WNbFe (Imma)

WNbFe was derived from TaVMn (Imma) by replacing V by Nb, then replacing Mn by Fe, then replacing Ta by W.

Method
We optimised the atoms and lattice with plane-wave r2SCAN in our DFT code, keeping the symmetry. For comparison we relaxed it with the hybrid HSE06 (our DFT code) and PBEsol (our DFT code).

Computing times, on virtual CPUs of a shared AMD EPYC server
Method | k-points | One run
r2SCAN (our DFT code) | 9×9×9 | 2.3 min on 1 CPU
r2SCAN (VASP) | 9×9×9 | not given
PBEsol (our DFT code) | 9×9×9 | 78 s on 1 CPU
LAK (VASP) | 9×9×9 | not given
HSE06 (our DFT code) | 7×7×7 | 66 s on 8 CPUs
HISS (our DFT code) | 7×7×7 | 55 s on 8 CPUs
One run is the wall time to compute the 6-atom cell from scratch, at fixed geometry with those k-points, plus any analysis of its bands, orbitals and charges, which differs between methods.

A machine-learned potential finds that this structure, once disturbed, distorts and gains at least 166 meV per atom. r2SCAN tends to overstate a metal's moments. HSE06 tends to make a metal's bands too wide and its moments too large, so a GGA is often nearer to measurement. The density of states is a broadened average over interpolated bands, and can be 20% or more from the value at the Fermi level itself. The spins were started parallel, and another order may lie lower.

Structure
The crystal is orthorhombic (Imma). Its primitive cell in fractional coordinates:
a, b, c = 5.006, 5.006, 5.006 Å; α, β, γ = 118.26°, 118.4°, 92.92°
Nb 0.5 0.5 0.5
Nb 0.5 0 0
Fe 0 0 0
Fe 0.5 0 0.5
W 0.896 0.646 0.25
W 0.104 0.354 0.75

Properties
Formation energy (eV/atom): r2SCAN gives 0.364, PBEsol gives 0.226
Spin moment per atom (μB): r2SCAN gives 0.61, HSE06 gives 0.78, PBEsol gives 0.32
Volume per atom (Å³): r2SCAN gives 15.14, PBEsol gives 14.57
Bulk modulus (GPa): PBEsol gives 222
Density of states at E_F (states/eV per atom): r2SCAN gives 0.75, HSE06 gives 0.39, PBEsol gives 1.24

It has no band gap in r2SCAN, and the states at the Fermi level are mainly W d, Fe d and Nb d. It has none in HSE06 or HISS either.

Stability
At 0 K, r2SCAN finds no imaginary vibration at the zone centre, though the machine-learned potential PET-OMat-S finds it unstable, with imaginary vibration at the zone centre (down to 44i cm⁻¹). In r2SCAN it is unstable against its elements.